Relaxed structures: Al5P3As2

In Al5P3As2, a fraction x of the P atoms was replaced by Sb. Every composition used one cell of 20 atoms with 6 of these sites, and the atoms and the lattice relaxed.

Al5Sb2PAs2 (Cm), relaxed in PBEsol (VASP):
{"group": "Cm", "cell": {"a": 7.128, "b": 20.608, "c": 7.137, "beta": 109.27}, "sites": [["Al", "2a", 0.0107, 0, 0.9853], ["Al", "2a", 0.0153, 0.5, 0.4879], ["Al", "4b", 0.0128, 0.1926, 0.0231], ["Al", "4b", 0.4859, 0.203, 0.4801], ["Al", "4b", 0.4893, 0.1022, 0.0089], ["Al", "4b", 0.4993, 0.3912, 0.5026], ["As", "4b", 0.1247, 0.1, 0.8724], ["As", "4b", 0.126, 0.3963, 0.3757], ["P", "4b", 0.1251, 0.2016, 0.3762], ["Sb", "2a", 0.1239, 0, 0.3753], ["Sb", "2a", 0.1242, 0.5, 0.8752], ["Sb", "4b", 0.1249, 0.2964, 0.8741]]}

Al5Sb3As2 (Imm2), relaxed in PBEsol (VASP):
{"group": "Imm2", "cell": {"a": 4.225, "b": 21.096, "c": 5.966}, "sites": [["Al", "2a", 0, 0, 0.0156], ["Al", "4d", 0, 0.1921, 0.0132], ["Al", "4d", 0, 0.3998, 0.9786], ["As", "4d", 0, 0.0966, 0.2524], ["Sb", "2b", 0, 0.5, 0.2488], ["Sb", "4d", 0, 0.2997, 0.2486]]}
